Relaxed structures: V4MoAl

In V4MoAl, every V atom was replaced by Ti, Nb or W. Each began in the structure of V4MoAl, and the atoms and the lattice relaxed within its symmetry.

V4MoAl (P4/mmm), relaxed in r2SCAN+rVV10 (VASP):
{"group": "P4/mmm", "cell": {"a": 3.073, "c": 8.79}, "sites": [["Al", "1d", 0.5, 0.5, 0.5], ["Mo", "1a", 0, 0, 0], ["V", "2g", 0, 0, 0.326], ["V", "2h", 0.5, 0.5, 0.1746]]}

V4MoAl (P4/mmm), relaxed in OFR2 (VASP):
{"group": "P4/mmm", "cell": {"a": 3.065, "c": 8.779}, "sites": [["Al", "1d", 0.5, 0.5, 0.5], ["Mo", "1a", 0, 0, 0], ["V", "2g", 0, 0, 0.3257], ["V", "2h", 0.5, 0.5, 0.1743]]}

V4MoAl (P4/mmm), relaxed in HSE06 (our DFT code):
{"group": "P4/mmm", "cell": {"a": 3.066, "c": 8.755}, "sites": [["Al", "1d", 0.5, 0.5, 0.5], ["Mo", "1a", 0, 0, 0], ["V", "2g", 0, 0, 0.323], ["V", "2h", 0.5, 0.5, 0.1751]]}

V4MoAl (P4/mmm), relaxed in HISS (our DFT code):
{"group": "P4/mmm", "cell": {"a": 3.063, "c": 8.694}, "sites": [["Al", "1d", 0.5, 0.5, 0.5], ["Mo", "1a", 0, 0, 0], ["V", "2g", 0, 0, 0.3229], ["V", "2h", 0.5, 0.5, 0.1755]]}

V4MoAl (P4/mmm), relaxed in LDA (SIESTA):
{"group": "P4/mmm", "cell": {"a": 3.029, "c": 8.705}, "sites": [["Al", "1d", 0.5, 0.5, 0.5], ["Mo", "1a", 0, 0, 0], ["V", "2g", 0, 0, 0.3253], ["V", "2h", 0.5, 0.5, 0.1748]]}

Ti4MoAl (P4/mmm), relaxed in PBEsol (our DFT code):
{"group": "P4/mmm", "cell": {"a": 3.156, "c": 9.604}, "sites": [["Al", "1d", 0.5, 0.5, 0.5], ["Mo", "1a", 0, 0, 0], ["Ti", "2g", 0, 0, 0.328], ["Ti", "2h", 0.5, 0.5, 0.1548]]}

Ti4MoAl (P4/mmm), relaxed in r2SCAN+rVV10 (VASP):
{"group": "P4/mmm", "cell": {"a": 3.184, "c": 9.65}, "sites": [["Al", "1d", 0.5, 0.5, 0.5], ["Mo", "1a", 0, 0, 0], ["Ti", "2g", 0, 0, 0.3293], ["Ti", "2h", 0.5, 0.5, 0.1545]]}

Ti4MoAl (P4/mmm), relaxed in OFR2 (VASP):
{"group": "P4/mmm", "cell": {"a": 3.171, "c": 9.638}, "sites": [["Al", "1d", 0.5, 0.5, 0.5], ["Mo", "1a", 0, 0, 0], ["Ti", "2g", 0, 0, 0.329], ["Ti", "2h", 0.5, 0.5, 0.1545]]}

Ti4MoAl (P4/mmm), relaxed in HSE06 (our DFT code):
{"group": "P4/mmm", "cell": {"a": 3.172, "c": 9.696}, "sites": [["Al", "1d", 0.5, 0.5, 0.5], ["Mo", "1a", 0, 0, 0], ["Ti", "2g", 0, 0, 0.3283], ["Ti", "2h", 0.5, 0.5, 0.1529]]}

Ti4MoAl (P4/mmm), relaxed in HISS (our DFT code):
{"group": "P4/mmm", "cell": {"a": 3.176, "c": 9.633}, "sites": [["Al", "1d", 0.5, 0.5, 0.5], ["Mo", "1a", 0, 0, 0], ["Ti", "2g", 0, 0, 0.3286], ["Ti", "2h", 0.5, 0.5, 0.1522]]}

Nb4MoAl (P4/mmm), relaxed in PBEsol (our DFT code):
{"group": "P4/mmm", "cell": {"a": 3.306, "c": 9.203}, "sites": [["Al", "1d", 0.5, 0.5, 0.5], ["Mo", "1a", 0, 0, 0], ["Nb", "2g", 0, 0, 0.3399], ["Nb", "2h", 0.5, 0.5, 0.1699]]}

Nb4MoAl (P4/mmm), relaxed in r2SCAN+rVV10 (VASP):
{"group": "P4/mmm", "cell": {"a": 3.324, "c": 9.252}, "sites": [["Al", "1d", 0.5, 0.5, 0.5], ["Mo", "1a", 0, 0, 0], ["Nb", "2g", 0, 0, 0.3409], ["Nb", "2h", 0.5, 0.5, 0.17]]}

Nb4MoAl (P4/mmm), relaxed in OFR2 (VASP):
{"group": "P4/mmm", "cell": {"a": 3.313, "c": 9.22}, "sites": [["Al", "1d", 0.5, 0.5, 0.5], ["Mo", "1a", 0, 0, 0], ["Nb", "2g", 0, 0, 0.3403], ["Nb", "2h", 0.5, 0.5, 0.17]]}

Nb4MoAl (P4/mmm), relaxed in HSE06 (our DFT code):
{"group": "P4/mmm", "cell": {"a": 3.317, "c": 9.247}, "sites": [["Al", "1d", 0.5, 0.5, 0.5], ["Mo", "1a", 0, 0, 0], ["Nb", "2g", 0, 0, 0.341], ["Nb", "2h", 0.5, 0.5, 0.1692]]}

Nb4MoAl (P4/mmm), relaxed in HISS (our DFT code):
{"group": "P4/mmm", "cell": {"a": 3.315, "c": 9.252}, "sites": [["Al", "1d", 0.5, 0.5, 0.5], ["Mo", "1a", 0, 0, 0], ["Nb", "2g", 0, 0, 0.3404], ["Nb", "2h", 0.5, 0.5, 0.1684]]}

Nb4MoAl (P4/mmm), relaxed in LDA (SIESTA):
{"group": "P4/mmm", "cell": {"a": 3.287, "c": 9.137}, "sites": [["Al", "1d", 0.5, 0.5, 0.5], ["Mo", "1a", 0, 0, 0], ["Nb", "2g", 0, 0, 0.3406], ["Nb", "2h", 0.5, 0.5, 0.1702]]}

W4MoAl (P4/mmm), relaxed in PBEsol (our DFT code):
{"group": "P4/mmm", "cell": {"a": 3.159, "c": 9.29}, "sites": [["Al", "1d", 0.5, 0.5, 0.5], ["Mo", "1a", 0, 0, 0], ["W", "2g", 0, 0, 0.3303], ["W", "2h", 0.5, 0.5, 0.1693]]}

W4MoAl (P4/mmm), relaxed in r2SCAN+rVV10 (VASP):
{"group": "P4/mmm", "cell": {"a": 3.221, "c": 9.023}, "sites": [["Al", "1d", 0.5, 0.5, 0.5], ["Mo", "1a", 0, 0, 0], ["W", "2g", 0, 0, 0.3384], ["W", "2h", 0.5, 0.5, 0.1732]]}

W4MoAl (P4/mmm), relaxed in OFR2 (VASP):
{"group": "P4/mmm", "cell": {"a": 3.201, "c": 9.07}, "sites": [["Al", "1d", 0.5, 0.5, 0.5], ["Mo", "1a", 0, 0, 0], ["W", "2g", 0, 0, 0.3359], ["W", "2h", 0.5, 0.5, 0.1722]]}

W4MoAl (P4/mmm), relaxed in HSE06 (our DFT code):
{"group": "P4/mmm", "cell": {"a": 3.229, "c": 8.934}, "sites": [["Al", "1d", 0.5, 0.5, 0.5], ["Mo", "1a", 0, 0, 0], ["W", "2g", 0, 0, 0.3393], ["W", "2h", 0.5, 0.5, 0.1737]]}

W4MoAl (P4/mmm), relaxed in HISS (our DFT code):
{"group": "P4/mmm", "cell": {"a": 3.228, "c": 8.874}, "sites": [["Al", "1d", 0.5, 0.5, 0.5], ["Mo", "1a", 0, 0, 0], ["W", "2g", 0, 0, 0.3408], ["W", "2h", 0.5, 0.5, 0.1742]]}

Ti4MoAl (P4/mmm), held on the lattice of V4MoAl, relaxed in r2SCAN (our DFT code):
{"group": "P4/mmm", "cell": {"a": 3.076, "c": 8.812}, "sites": [["Al", "1d", 0.5, 0.5, 0.5], ["Mo", "1a", 0, 0, 0], ["Ti", "2g", 0, 0, 0.3331], ["Ti", "2h", 0.5, 0.5, 0.161]]}

Ti4MoAl (P4/mmm), held on the lattice of V4MoAl, relaxed in PBEsol (our DFT code):
{"group": "P4/mmm", "cell": {"a": 3.053, "c": 8.778}, "sites": [["Al", "1d", 0.5, 0.5, 0.5], ["Mo", "1a", 0, 0, 0], ["Ti", "2g", 0, 0, 0.3326], ["Ti", "2h", 0.5, 0.5, 0.162]]}

Ti4MoAl (P4/mmm), held on the lattice of V4MoAl, relaxed in r2SCAN+rVV10 (VASP):
{"group": "P4/mmm", "cell": {"a": 3.073, "c": 8.79}, "sites": [["Al", "1d", 0.5, 0.5, 0.5], ["Mo", "1a", 0, 0, 0], ["Ti", "2g", 0, 0, 0.3335], ["Ti", "2h", 0.5, 0.5, 0.1614]]}

Ti4MoAl (P4/mmm), held on the lattice of V4MoAl, relaxed in OFR2 (VASP):
{"group": "P4/mmm", "cell": {"a": 3.065, "c": 8.778}, "sites": [["Al", "1d", 0.5, 0.5, 0.5], ["Mo", "1a", 0, 0, 0], ["Ti", "2g", 0, 0, 0.3334], ["Ti", "2h", 0.5, 0.5, 0.1615]]}

Ti4MoAl (P4/mmm), held on the lattice of V4MoAl, relaxed in HSE06 (our DFT code):
{"group": "P4/mmm", "cell": {"a": 3.066, "c": 8.756}, "sites": [["Al", "1d", 0.5, 0.5, 0.5], ["Mo", "1a", 0, 0, 0], ["Ti", "2g", 0, 0, 0.3336], ["Ti", "2h", 0.5, 0.5, 0.1599]]}

Ti4MoAl (P4/mmm), held on the lattice of V4MoAl, relaxed in HISS (our DFT code):
{"group": "P4/mmm", "cell": {"a": 3.063, "c": 8.694}, "sites": [["Al", "1d", 0.5, 0.5, 0.5], ["Mo", "1a", 0, 0, 0], ["Ti", "2g", 0, 0, 0.3339], ["Ti", "2h", 0.5, 0.5, 0.1595]]}
